Computed properties of ScSeTe (P-1)

This crystal was built from ScSeS (P-1) by replacing S by Te.

Method
Our DFT code relaxed the cell in r2SCAN, with our DFT code's soft PAW datasets, plane waves to 500 eV, Gaussian smearing of 0.02 eV. That geometry also served for G0W0@HSE06 (VASP). A copy was also relaxed with PBEsol (our DFT code) and the machine-learned potential SevenNet-l3i5.

Computing times, on virtual CPUs of a shared AMD EPYC server
Method | k-points | One run
r2SCAN (our DFT code) | 6×5×4 | 57 s on 1 CPU
r2SCAN (GPAW) | 6×5×4 | not given
PBEsol (our DFT code) | 6×5×4 | 40 s on 1 CPU
r2SCAN (our DFT code, second run) | 6×5×4 | 30 s on 1 CPU
mTASK (VASP) | 6×5×4 | not given
DD-RSH-CAM (VASP) | 4×3×2 | not given
HSE06 (our DFT code) | 4×3×3 | 57 s on 1 CPU
G0W0@HSE06 (VASP) | 4×3×2 | not given
QSGW (VASP) | 4×3×2 | not given
SevenNet-l3i5 | n/a | under 1 s on 1 CPU
One run is the wall time to compute the 6-atom cell from scratch, at fixed geometry with those k-points, plus any analysis of its bands, orbitals and charges, which differs between methods. One run of DD-RSH-CAM (VASP) leaves out the run for its permittivity. Semilocal runs correct the energies, forces and stresses of HSE06 (our DFT code) for a coarse k-mesh, and a single run's time leaves them out.

The G0W0@HSE06 gap is rough, as its basis and k-mesh aren't fully converged. Spin-orbit coupling is left out of the properties listed below, though the crystal holds Te.

Structure
{"space_group": "P-1 (No. 2)", "abc_angstrom": [4.125, 5.811, 7.407], "angles": [68.4, 76.9, 88.79], "sites": [["Te", "2i", 0.1514, 0.7, 0.1151], ["Sc", "2i", 0.2363, 0.1541, 0.2008], ["Se", "2i", 0.646, 0.205, 0.4421]]}

Sc has 3 Se at 2.76 to 2.84 and 4 Te at 2.92 to 3.03 Å.

Properties
Property | r2SCAN | G0W0@HSE06 | PBEsol | SevenNet-l3i5
Band gap (eV) | 0.51 | 1.18 | 0.03 | n/a
Formation energy (eV/atom) | −1.303 | n/a | −1.143 | −1.159
Volume per atom (Å³) | 26.74 | n/a | 25.32 | 26.78
Bulk modulus (GPa) | 46 | n/a | 47 | 34
Harmonic-mean electron mass (m_e) | 0.465 | n/a | n/a | n/a
Harmonic-mean hole mass (m_e) | 0.22 | n/a | n/a | n/a
Shear modulus (GPa) | 24 | n/a | 24 | 17

In r2SCAN the gap is indirect; the valence edge is mainly Te p; the conduction edge is mainly Sc d and Se p. QSGW tends to overestimate gaps. The self-consistent QSGW in the program VASP gives a band gap of 1.17 eV.

Stability
At 0 K, PBEsol finds no imaginary vibration at the zone centre.